Trigonal Ti3Ag3S8 from first principles

Ti3Ag3S8 was built from Ti3Cu3S8 (R-3m) by replacing Cu by Ag.

How was it computed?
We optimised the atoms and lattice with plane-wave PBEsol, keeping the symmetry. For comparison we relaxed it with the hybrid HISS+SOC, the machine-learned potential PET-MAD-S 1.6 and r2SCAN.

Computing times, on virtual CPUs of a shared AMD EPYC server
Method | k-points | One run
PBEsol | 6×6×6 | 46 s on 1 CPU
r2SCAN | 6×6×6 | 48 s on 1 CPU
HISS+SOC | 6×6×6 | 4.8 min on 16 CPUs
PET-MAD-S 1.6 | n/a | under 1 s on 1 CPU
PBEsol+DMFT (w2dynamics) | 6×6×6 | not given
One run is the wall time to compute the 14-atom cell from scratch, at fixed geometry with those k-points, plus any analysis of its bands, orbitals and charges, which differs between methods. DMFT's k-points and times are for primitive cells, which can have fewer atoms, and one run covers its bands and all the iterations of its loop.

The formation energy's elemental references include the S8 molecule. HISS+SOC tends to make a metal's bands too wide and its moments too large, so a GGA is often nearer to measurement. HISS is a doubly range-separated hybrid on PBE, with exact exchange only at middle range. The density of states is a broadened average over interpolated bands, and can be 20% or more from the value at the Fermi level itself.

Where are the atoms?
data_Ti3Ag3S8
_symmetry_space_group_name_H-M 'R-3m'
_symmetry_Int_Tables_number 166
_cell_length_a 7.077
_cell_length_b 7.077
_cell_length_c 18.663
_cell_angle_alpha 90
_cell_angle_beta 90
_cell_angle_gamma 120
loop_
_atom_site_label
_atom_site_fract_x
_atom_site_fract_y
_atom_site_fract_z
S1 0 0 0.2402
S2 0.1547 0.3095 0.0936
Ti1 0 0.5 0.5
Ag1 0 0 0
Ag2 0 0 0.3706

What does the calculation predict?
Formation energy (eV/atom): PBEsol gives −0.868, PET-MAD-S 1.6 gives −1.009, r2SCAN gives −0.995
Volume per atom (Å³): PBEsol gives 19.28, HISS+SOC gives 20.07, PET-MAD-S 1.6 gives 20.02, r2SCAN gives 20.08
Bulk modulus (GPa): PBEsol gives 84, PET-MAD-S 1.6 gives 75
Density of states within 0.4 eV of E_F (states/eV per atom): PBEsol gives 0.37, HISS+SOC gives 0.24, r2SCAN gives 0.31
Shear modulus (GPa): PBEsol gives 13, PET-MAD-S 1.6 gives 13

It has no band gap in PBEsol, and the states at the Fermi level are mainly S p and Ti d. It has none in HISS+SOC either. Dynamical mean-field theory (PBEsol+DMFT in w2dynamics; U = 3.7 eV and J = 0.57 eV on Ti d; a static U of 3 eV on S p) describes the paramagnet at 600 K. Such results depend on U and J, and some true Mott insulators stay metals. The paramagnet is a Fermi liquid. It has a mass enhancement of 1.0 and no large unscreened d moment.

What is known of its stability?
At 0 K, PBEsol finds no imaginary vibration at the zone centre, though r2SCAN finds it unstable against strain.